Crystal record: Ba2Pd3As3 (Immm)

The starting structure is a calculated one, made by putting other elements into a structure from the Materials Project or the Crystallography Open Database and relaxing it with the learned potential PET-OMat.

How was it computed?
The geometry is from r2SCAN (500 eV cutoff) under symmetry constraints. Values from the hybrid HSE06 and PBEsol follow a separate relaxation.

Computing times, on virtual CPUs of a shared Intel Xeon server
Method | k-points | One run
r2SCAN | 7×7×7 | 5 min on 2 CPUs
PBEsol | 7×7×7 | 5.1 min on 2 CPUs
HSE12s | 7×7×7 | 2.9 min on 16 CPUs
HSE06 | 7×7×7 | 2.8 min on 16 CPUs
One run is the wall time to compute the 16-atom cell from scratch, at fixed geometry with those k-points, plus any analysis of its bands, orbitals and charges, which differs between methods.

HSE06 tends to make a metal's bands too wide and its moments too large, so a GGA is often nearer to measurement. The density of states is a broadened average over interpolated bands, and can be 20% or more from the value at the Fermi level itself.

Where are the atoms?
The crystal is orthorhombic (Immm). Its primitive cell in POSCAR format:
Ba2Pd3As3
1.0
-4.461 0 0
0 4.5169 0
2.2305 -2.2584 -18.1045
As Pd Ba
6 6 4
Direct
0.715 0.715 0.43
0.285 0.285 0.57
0.6422 0.6422 0.2844
0.3578 0.3578 0.7156
0.0385 0.5385 0.077
0.9615 0.4615 0.923
0 0 0
0.5 0.5 0
0.2495 0.7495 0.499
0.7505 0.2505 0.501
0.109 0.609 0.218
0.891 0.391 0.782
0.8235 0.8235 0.6469
0.1765 0.1765 0.3531
0.4284 0.9284 0.8567
0.5716 0.0716 0.1433

What does the calculation predict?
Property | Method and value
Formation energy (eV/atom) | r2SCAN gives −0.947, HSE06 gives −1.014, PBEsol gives −0.864
Volume per atom (Å³) | r2SCAN gives 22.80, HSE06 gives 22.62, PBEsol gives 21.98
Density of states within 0.4 eV of E_F (states/eV per atom) | r2SCAN gives 0.35, HSE06 gives 0.25, PBEsol gives 0.39

It has no band gap in r2SCAN, and the states at the Fermi level are mainly As p and Pd d. It has none in HSE12s or HSE06 either.

What is known of its stability?
At 0 K, PBEsol finds a vibration that is very soft or unstable.